Relaxed structures: Cd3HgSSe3

In Cd3HgSSe3, a fraction x of the Cd atoms was replaced by Mg. Every composition used one cell of 8 atoms with 3 of these sites, and the atoms and the lattice relaxed.

Cd3HgSSe3 (Amm2), relaxed in HSE06 (our DFT code):
{"group": "Amm2", "cell": {"a": 4.308, "b": 8.611, "c": 12.165}, "sites": [["Cd", "2b", 0.5, 0, 0.4995], ["Cd", "4d", 0, 0.2434, 0.753], ["Hg", "2b", 0.5, 0, 0.9949], ["S", "2a", 0, 0, 0.8747], ["Se", "2a", 0, 0, 0.3738], ["Se", "4e", 0.5, 0.2499, 0.6255]]}

Cd3HgSSe3 (Amm2), relaxed in SG4 (VASP):
{"group": "Amm2", "cell": {"a": 4.274, "b": 8.543, "c": 12.068}, "sites": [["Cd", "2b", 0.5, 0, 0.4998], ["Cd", "4d", 0, 0.243, 0.7532], ["Hg", "2b", 0.5, 0, 0.994], ["S", "2a", 0, 0, 0.8746], ["Se", "2a", 0, 0, 0.3738], ["Se", "4e", 0.5, 0.2499, 0.1257]]}

Cd3HgSSe3 (Amm2), relaxed in LAK (VASP):
{"group": "Amm2", "cell": {"a": 4.391, "b": 8.756, "c": 12.381}, "sites": [["Cd", "2b", 0.5, 0, 0.5018], ["Cd", "4d", 0, 0.2474, 0.7529], ["Hg", "2b", 0.5, 0, 0.9926], ["S", "2a", 0, 0, 0.8711], ["Se", "2a", 0, 0, 0.3766], ["Se", "4e", 0.5, 0.2489, 0.1261]]}

Cd3HgSSe3 (Amm2), relaxed in LDA (SIESTA):
{"group": "Amm2", "cell": {"a": 4.219, "b": 8.396, "c": 11.825}, "sites": [["Cd", "2b", 0.5, 0, 0.5029], ["Cd", "4d", 0, 0.2439, 0.7531], ["Hg", "2b", 0.5, 0, 0.9889], ["S", "2a", 0, 0, 0.8735], ["Se", "2a", 0, 0, 0.3763], ["Se", "4e", 0.5, 0.2463, 0.126]]}

MgCd2HgSSe3 (Pm), relaxed in PBEsol (our DFT code):
{"group": "Pm", "cell": {"a": 7.306, "b": 4.252, "c": 7.33, "beta": 109.19}, "sites": [["Cd", "1a", 0.9977, 0, 0.4899], ["Cd", "1b", 0.4957, 0.5, 0.4974], ["Hg", "1b", 0.9944, 0.5, 0.0058], ["Mg", "1a", 0.5111, 0, 0.0059], ["S", "1a", 0.8691, 0, 0.1242], ["Se", "1a", 0.3769, 0, 0.6338], ["Se", "1b", 0.3802, 0.5, 0.1196], ["Se", "1b", 0.8747, 0.5, 0.6233]]}

MgCd2HgSSe3 (Pm), relaxed in r2SCAN (our DFT code):
{"group": "Pm", "cell": {"a": 7.357, "b": 4.28, "c": 7.387, "beta": 109.25}, "sites": [["Cd", "1a", 0.9979, 0, 0.4896], ["Cd", "1b", 0.4959, 0.5, 0.4978], ["Hg", "1b", 0.9956, 0.5, 0.0061], ["Mg", "1a", 0.5098, 0, 0.0051], ["S", "1a", 0.866, 0, 0.1234], ["Se", "1a", 0.3775, 0, 0.6352], ["Se", "1b", 0.3821, 0.5, 0.1194], ["Se", "1b", 0.8752, 0.5, 0.6234]]}

MgCd2HgSSe3 (Pm), relaxed in SG4 (VASP):
{"group": "Pm", "cell": {"a": 7.311, "b": 4.255, "c": 7.337, "beta": 109.19}, "sites": [["Cd", "1a", 0.9978, 0, 0.4894], ["Cd", "1b", 0.4957, 0.5, 0.4974], ["Hg", "1b", 0.9942, 0.5, 0.0057], ["Mg", "1a", 0.5113, 0, 0.0063], ["S", "1a", 0.8682, 0, 0.1236], ["Se", "1a", 0.3773, 0, 0.6351], ["Se", "1b", 0.3804, 0.5, 0.1191], ["Se", "1b", 0.875, 0.5, 0.6233]]}

MgCd2HgSSe3 (Pm), relaxed in LAK (VASP):
{"group": "Pm", "cell": {"a": 7.467, "b": 4.342, "c": 7.502, "beta": 109.29}, "sites": [["Cd", "1a", 0.9962, 0, 0.4873], ["Cd", "1b", 0.4943, 0.5, 0.4996], ["Hg", "1b", 0.9989, 0.5, 0.0034], ["Mg", "1a", 0.5114, 0, 0.0065], ["S", "1a", 0.862, 0, 0.1221], ["Se", "1a", 0.3771, 0, 0.6396], ["Se", "1b", 0.3864, 0.5, 0.1198], ["Se", "1b", 0.8737, 0.5, 0.6217]]}

MgCd2HgSSe3 (Pm), relaxed in LDA (SIESTA):
{"group": "Pm", "cell": {"a": 7.139, "b": 4.228, "c": 7.213, "beta": 108.52}, "sites": [["Cd", "1a", 0.0018, 0, 0.4958], ["Cd", "1b", 0.4968, 0.5, 0.4891], ["Hg", "1b", 0.9835, 0.5, 0.0094], ["Mg", "1a", 0.5106, 0, 0.0042], ["S", "1a", 0.8718, 0, 0.1309], ["Se", "1a", 0.3836, 0, 0.6308], ["Se", "1b", 0.3743, 0.5, 0.1125], ["Se", "1b", 0.8778, 0.5, 0.6273]]}

Mg2CdHgSSe3 (Amm2), relaxed in PBEsol (our DFT code):
{"group": "Amm2", "cell": {"a": 4.235, "b": 8.46, "c": 11.76}, "sites": [["Cd", "2b", 0.5, 0, 0.4988], ["Hg", "2b", 0.5, 0, 0.9949], ["Mg", "4d", 0, 0.2421, 0.7537], ["S", "2a", 0, 0, 0.8699], ["Se", "2a", 0, 0, 0.3683], ["Se", "4e", 0.5, 0.2492, 0.6304]]}

Mg2CdHgSSe3 (Amm2), relaxed in r2SCAN (our DFT code):
{"group": "Amm2", "cell": {"a": 4.254, "b": 8.486, "c": 11.859}, "sites": [["Cd", "2b", 0.5, 0, 0.4987], ["Hg", "2b", 0.5, 0, 0.9953], ["Mg", "4d", 0, 0.2427, 0.7535], ["S", "2a", 0, 0, 0.8681], ["Se", "2a", 0, 0, 0.3677], ["Se", "4e", 0.5, 0.2489, 0.6316]]}

Mg2CdHgSSe3 (Amm2), relaxed in SG4 (VASP):
{"group": "Amm2", "cell": {"a": 4.235, "b": 8.46, "c": 11.756}, "sites": [["Cd", "2b", 0.5, 0, 0.4987], ["Hg", "2b", 0.5, 0, 0.9948], ["Mg", "4d", 0, 0.2418, 0.7537], ["S", "2a", 0, 0, 0.8696], ["Se", "2a", 0, 0, 0.3676], ["Se", "4e", 0.5, 0.2493, 0.6309]]}

Mg2CdHgSSe3 (Amm2), relaxed in LAK (VASP):
{"group": "Amm2", "cell": {"a": 4.296, "b": 8.565, "c": 12.028}, "sites": [["Cd", "2b", 0.5, 0, 0.4999], ["Hg", "2b", 0.5, 0, 0.9953], ["Mg", "4d", 0, 0.2432, 0.7534], ["S", "2a", 0, 0, 0.8637], ["Se", "2a", 0, 0, 0.3665], ["Se", "4e", 0.5, 0.2492, 0.6339]]}

Mg3HgSSe3 (Amm2), relaxed in PBEsol (our DFT code):
{"group": "Amm2", "cell": {"a": 4.204, "b": 8.356, "c": 11.773}, "sites": [["Hg", "2b", 0.5, 0, 0.9952], ["Mg", "2b", 0.5, 0, 0.4978], ["Mg", "4d", 0, 0.2443, 0.7533], ["S", "2a", 0, 0, 0.8696], ["Se", "2a", 0, 0, 0.374], ["Se", "4e", 0.5, 0.2441, 0.6283]]}

Mg3HgSSe3 (Amm2), relaxed in r2SCAN (our DFT code):
{"group": "Amm2", "cell": {"a": 4.215, "b": 8.383, "c": 11.831}, "sites": [["Hg", "2b", 0.5, 0, 0.9959], ["Mg", "2b", 0.5, 0, 0.4979], ["Mg", "4d", 0, 0.2448, 0.7532], ["S", "2a", 0, 0, 0.8678], ["Se", "2a", 0, 0, 0.3742], ["Se", "4e", 0.5, 0.2428, 0.6289]]}

Mg3HgSSe3 (Amm2), relaxed in SG4 (VASP):
{"group": "Amm2", "cell": {"a": 4.201, "b": 8.35, "c": 11.761}, "sites": [["Hg", "2b", 0.5, 0, 0.9953], ["Mg", "2b", 0.5, 0, 0.4977], ["Mg", "4d", 0, 0.2439, 0.7534], ["S", "2a", 0, 0, 0.8693], ["Se", "2a", 0, 0, 0.3738], ["Se", "4e", 0.5, 0.2436, 0.6286]]}

Mg3HgSSe3 (Amm2), relaxed in LAK (VASP):
{"group": "Amm2", "cell": {"a": 4.242, "b": 8.442, "c": 11.931}, "sites": [["Hg", "2b", 0.5, 0, 0.9994], ["Mg", "2b", 0.5, 0, 0.4962], ["Mg", "4d", 0, 0.243, 0.7532], ["S", "2a", 0, 0, 0.8655], ["Se", "2a", 0, 0, 0.3727], ["Se", "4e", 0.5, 0.2387, 0.6299]]}

Mg3HgSSe3 (Amm2), relaxed in LDA (SIESTA):
{"group": "Amm2", "cell": {"a": 4.207, "b": 8.289, "c": 11.572}, "sites": [["Hg", "2b", 0.5, 0, 0.9898], ["Mg", "2b", 0.5, 0, 0.5007], ["Mg", "4d", 0, 0.2451, 0.7528], ["S", "2a", 0, 0, 0.87], ["Se", "2a", 0, 0, 0.3764], ["Se", "4e", 0.5, 0.2479, 0.6288]]}
